Relaxed structures: IrCo

Films of IrCo were cut with (001), (010) or (100) faces. Each has the bulk's composition, and bare surfaces. Indices refer to the conventional cell of the ordered crystal (Pnma). On the hexagonal axes of the simpler crystal in which Co and Ir aren't told apart, (001) is of the type {11-20}, (010) is of the type {0001} and (100) is of the type {10-10}. The in-plane lattice was held at the bulk's, and all atoms relaxed.

IrCo (Pnma), spin-polarized, relaxed in r2SCAN:
{"group": "Pnma", "cell": {"a": 4.555, "b": 4.22, "c": 5.256}, "sites": [["Co", "4c", 0.0796, 0.25, 0.8753], ["Ir", "4c", 0.0857, 0.25, 0.3735]]}

IrCo (Pnma), spin-polarized, relaxed in PBEsol:
{"group": "Pnma", "cell": {"a": 4.529, "b": 4.187, "c": 5.157}, "sites": [["Co", "4c", 0.0828, 0.25, 0.8745], ["Ir", "4c", 0.0906, 0.25, 0.3727]]}

The (001) surface of IrCo (Pnma), 10.3 Å film, spin-polarized, relaxed in r2SCAN:
16
Lattice="4.5545 0 0 0 4.2195 0 0 0 22.0203" pbc="T T F"
Co 2.78 1.055 6.475
Ir 4.161 3.165 6.526
Ir 1.881 3.165 7.614
Co 0.393 1.055 7.682
Ir 2.663 1.055 9.059
Co 4.21 3.165 9.056
Ir 0.4 1.055 10.344
Co 1.913 3.165 10.352
Co 2.642 1.055 11.668
Ir 4.155 3.165 11.677
Co 0.345 1.055 12.964
Ir 1.892 3.165 12.961
Co 4.161 3.165 14.338
Ir 2.673 1.055 14.407
Ir 0.394 1.055 15.494
Co 1.775 3.165 15.545

The (001) surface of IrCo (Pnma), 10.3 Å film, spin-polarized, relaxed in PBEsol:
16
Lattice="4.5289 0 0 0 4.1868 0 0 0 22.0203" pbc="T T F"
Co 2.793 1.047 6.596
Ir 4.089 3.14 6.622
Co 0.436 1.047 7.737
Ir 1.81 3.14 7.702
Ir 2.671 1.047 9.098
Co 4.148 3.14 9.103
Ir 0.418 1.047 10.353
Co 1.879 3.14 10.356
Co 2.65 1.047 11.664
Ir 4.111 3.14 11.667
Co 0.381 1.047 12.917
Ir 1.858 3.14 12.923
Ir 2.719 1.047 14.318
Co 4.093 3.14 14.284
Ir 0.439 1.047 15.398
Co 1.736 3.14 15.424

The (010) surface of IrCo (Pnma), 8.4 Å film, spin-polarized, relaxed in r2SCAN:
16
Lattice="5.2578 0 0 0 4.5545 0 0 0 19.2789" pbc="T T F"
Ir 1.928 0.391 6.499
Co 4.601 0.361 6.53
Co 3.286 2.638 6.53
Ir 0.701 2.668 6.499
Co 1.973 1.917 8.579
Ir 4.599 1.903 8.575
Co 0.656 4.194 8.579
Ir 3.287 4.18 8.575
Ir 1.971 0.375 10.704
Co 4.602 0.361 10.7
Co 3.284 2.638 10.7
Ir 0.658 2.652 10.704
Co 1.972 1.917 12.748
Co 0.657 4.194 12.748
Ir 4.556 1.886 12.779
Ir 3.33 4.164 12.779

The (010) surface of IrCo (Pnma), 8.4 Å film, spin-polarized, relaxed in PBEsol:
16
Lattice="5.1567 0 0 0 4.5289 0 0 0 19.2789" pbc="T T F"
Ir 1.908 0.4 6.532
Ir 0.671 2.664 6.532
Co 4.509 0.372 6.55
Co 3.226 2.636 6.55
Co 1.936 1.891 8.6
Ir 4.505 1.855 8.589
Ir 3.23 4.119 8.589
Co 0.642 4.155 8.6
Ir 1.927 0.41 10.69
Co 4.514 0.374 10.679
Co 3.221 2.638 10.679
Ir 0.651 2.674 10.69
Co 1.93 1.893 12.729
Ir 4.486 1.865 12.747
Ir 3.249 4.129 12.747
Co 0.648 4.157 12.729

The (100) surface of IrCo (Pnma), 9.1 Å film, spin-polarized, relaxed in r2SCAN:
16
Lattice="4.2195 0 0 0 5.2578 0 0 0 20.6134" pbc="T T F"
Co 3.165 1.977 6.602
Ir 3.165 4.619 6.591
Ir 1.055 0.678 7.203
Co 1.055 3.275 7.261
Co 3.165 0.664 8.801
Ir 3.165 3.264 8.765
Co 1.055 4.602 9.483
Ir 1.055 1.953 9.57
Ir 3.165 4.582 11.044
Co 3.165 1.973 11.13
Ir 1.055 0.635 11.848
Co 1.055 3.293 11.812
Co 3.165 0.646 13.353
Ir 3.165 3.307 13.41
Ir 1.055 1.99 14.023
Co 1.055 4.606 14.012

The (100) surface of IrCo (Pnma), 9.1 Å film, spin-polarized, relaxed in PBEsol:
16
Lattice="4.1868 0 0 0 5.1567 0 0 0 20.6134" pbc="T T F"
Ir 3.14 4.527 6.641
Co 3.14 1.934 6.674
Ir 1.047 0.673 7.233
Co 1.047 3.196 7.261
Co 3.14 0.647 8.832
Ir 3.14 3.22 8.789
Co 1.047 4.517 9.523
Ir 1.047 1.914 9.563
Co 3.14 1.939 11.091
Ir 3.14 4.492 11.051
Ir 1.047 0.642 11.825
Co 1.047 3.226 11.781
Co 3.14 0.617 13.352
Ir 3.14 3.251 13.381
Co 1.047 4.512 13.939
Ir 1.047 1.949 13.973
